Computed properties of InGa7Sb8 (P3m1)

InGa7Sb8 was derived from InGa7N8 (P3m1; itself made from GaN by substitution) by replacing N by Sb.

The geometry is from LDA (VASP, 520 eV cutoff) under symmetry constraints. Single-point runs followed with LAK (VASP). Values from the machine-learned potential PET-MAD-S 1.6+D3(BJ) follow a separate relaxation.

Computing times, on virtual CPUs of a shared server
Method | k-points | One run
LDA (VASP) | 8×8×1 | 5.4 min on 2 CPUs
LAK (VASP) | 8×8×1 | 35 min on 2 CPUs
PET-MAD-S 1.6+D3(BJ) | n/a | under 1 s on 1 CPU
One run is the wall time to compute the 16-atom cell from scratch, at fixed geometry with those k-points, plus any analysis of its bands, orbitals and charges, which differs between methods.

Property | Method and value
Band gap (eV) | LDA gives 0.00, LAK gives 0.31
Formation energy (eV/atom) | LDA gives −0.096, PET-MAD-S 1.6+D3(BJ) gives −0.192
Volume per atom (Å³) | LDA gives 28.52, PET-MAD-S 1.6+D3(BJ) gives 29.15
Bulk modulus (GPa) | PET-MAD-S 1.6+D3(BJ) gives 50
Harmonic-mean electron mass (m_e) | LAK gives 0.128

It has no band gap in LDA.

At 0 K, PET-MAD-S 1.6+D3(BJ) finds no imaginary vibration in a supercell of 64 atoms.

The crystal is trigonal (P3m1). Its primitive cell in fractional coordinates:
a, b, c = 4.305, 4.305, 28.425 Å; α, β, γ = 90°, 90°, 120°
Sb 0.3333 0.6667 0.7805
Sb 0.6667 0.3333 0.9038
Sb 0.3333 0.6667 0.534
Sb 0.6667 0.3333 0.6573
Sb 0.3333 0.6667 0.2878
Sb 0.6667 0.3333 0.4106
Sb 0.3333 0.6667 0.0272
Sb 0.6667 0.3333 0.1505
Ga 0.3333 0.6667 0.8732
Ga 0.6667 0.3333 0.7501
Ga 0.3333 0.6667 0.6268
Ga 0.6667 0.3333 0.5035
Ga 0.3333 0.6667 0.3801
Ga 0.3333 0.6667 0.1198
Ga 0.6667 0.3333 0.9965
In 0.6667 0.3333 0.2484